Relaxed structures: BeZn2S3

Biaxial strain was applied to BeZn2S3 in the (10-10) plane. Positive strain is tensile. Indices refer to the conventional cell of the ordered crystal (P3m1). On the cubic axes of the simpler crystal in which Be and Zn aren't told apart, (10-10) is of the type {211}. The atoms and the rest of the lattice relaxed, so that the only stress is the imposed one.

BeZn2S3 (P3m1), relaxed in LDA (GPAW):
{"group": "P3m1", "cell": {"a": 3.628, "c": 8.916}, "sites": [["Be", "1a", 0, 0, 0.3325], ["S", "1a", 0, 0, 0.1006], ["S", "1b", "1/3", "2/3", 0.752], ["S", "1c", "2/3", "1/3", 0.4011], ["Zn", "1b", "1/3", "2/3", 0.0066], ["Zn", "1c", "2/3", "1/3", 0.6571]]}

BeZn2S3 (P3m1), +1% biaxial strain in the (10-10) plane, relaxed in PBEsol (VASP):
{"group": "Cm", "cell": {"a": 6.307, "b": 3.707, "c": 9.119, "beta": 90.37}, "sites": [["Be", "2a", 0.1662, 0.5, 0.3317], ["S", "2a", 0.1658, 0.5, 0.102], ["S", "2a", 0.3329, 0, 0.401], ["S", "2a", 0.4994, 0.5, 0.7527], ["Zn", "2a", 0.001, 0, 0.0065], ["Zn", "2a", 0.3346, 0, 0.6562]]}

BeZn2S3 (P3m1), +2% biaxial strain in the (10-10) plane, relaxed in PBEsol (VASP):
{"group": "Cm", "cell": {"a": 6.259, "b": 3.743, "c": 9.209, "beta": 90.73}, "sites": [["Be", "2a", 0.3341, 0, 0.6688], ["S", "2a", 0.001, 0, 0.2469], ["S", "2a", 0.1674, 0.5, 0.5985], ["S", "2a", 0.3351, 0, 0.8977], ["Zn", "2a", 0.1641, 0.5, 0.3441], ["Zn", "2a", 0.4982, 0.5, 0.9939]]}

BeZn2S3 (P3m1), +3% biaxial strain in the (10-10) plane, relaxed in PBEsol (VASP):
{"group": "Cm", "cell": {"a": 6.214, "b": 3.78, "c": 9.3, "beta": 91.1}, "sites": [["Be", "2a", 0.3344, 0, 0.6693], ["S", "2a", 0.0016, 0, 0.2466], ["S", "2a", 0.1676, 0.5, 0.598], ["S", "2a", 0.336, 0, 0.8975], ["Zn", "2a", 0.1631, 0.5, 0.3443], ["Zn", "2a", 0.4974, 0.5, 0.9942]]}

BeZn2S3 (P3m1), +3% biaxial strain in the (10-10) plane, relaxed in LDA (GPAW):
{"group": "Cm", "cell": {"a": 6.143, "b": 3.737, "c": 9.184, "beta": 91.08}, "sites": [["Be", "2a", 0.334, 0, 0.6691], ["S", "2a", 0.0018, 0, 0.2467], ["S", "2a", 0.1677, 0.5, 0.5972], ["S", "2a", 0.336, 0, 0.8986], ["Zn", "2a", 0.1632, 0.5, 0.3437], ["Zn", "2a", 0.4973, 0.5, 0.9947]]}

BeZn2S3 (P3m1), +3% biaxial strain in the (10-10) plane, other dimensions held, relaxed in PBEsol (VASP):
{"group": "Cm", "cell": {"a": 6.356, "b": 3.78, "c": 9.299, "beta": 90.0}, "sites": [["Be", "2a", 0.3349, 0, 0.3306], ["S", "2a", 0.0014, 0, 0.7528], ["S", "2a", 0.1677, 0.5, 0.4017], ["S", "2a", 0.3345, 0, 0.1016], ["Zn", "2a", 0.1644, 0.5, 0.6568], ["Zn", "2a", 0.4972, 0.5, 0.0065]]}
